Ta2TiN3 (P-6)

This crystal was built from Ta2VN3 (P-6; itself made from TaN by substitution) by replacing V by Ti.

How was it computed?
The geometry is from PBEsol (GPAW, 850 eV cutoff) under symmetry constraints. Values from the machine-learned potential PET-OMat-S and PBE (VASP) follow a separate relaxation.

Computing times, on virtual CPUs of a shared server
Method | k-points | One run
PBEsol (GPAW) | 8×8×12 | 2.3 min on 6 CPUs
PBE (VASP) | 8×8×12 | not given
TPSS (VASP) | 8×8×12 | not given
PET-OMat-S | n/a | under 1 s on 1 CPU
One run is the wall time to compute the 6-atom cell from scratch, at fixed geometry with those k-points, plus any analysis of its bands, orbitals and charges, which differs between methods.

The density of states is a broadened average over interpolated bands, and can be 20% or more from the value at the Fermi level itself.

Where are the atoms?
The crystal is hexagonal (P-6). Its primitive cell in POSCAR format:
Ta2TiN3
1.0
4.4514 2.57 0
-4.4514 2.57 0
0 0 2.8587
N Ti Ta
3 1 2
Direct
0.0594 0.3316 0
0.2723 0.9406 0
0.6684 0.7277 0
0 0 0.5
0.6667 0.3333 0
0.3333 0.6667 0.5

What does the calculation predict?
Property | PBEsol | PET-OMat-S | PBE
Formation energy (eV/atom) | −1.445 | −1.312 | −1.293
Volume per atom (Å³) | 10.90 | 11.21 | 11.22
Bulk modulus (GPa) | n/a | 261 | n/a
Density of states at E_F (states/eV per atom) | 0.24 | n/a | 0.25

It has no band gap in PBEsol, and the states at the Fermi level are mainly Ta d and Ti d.

What is known of its stability?
At 0 K, PET-OMat-S finds no imaginary vibration in a supercell of 48 atoms.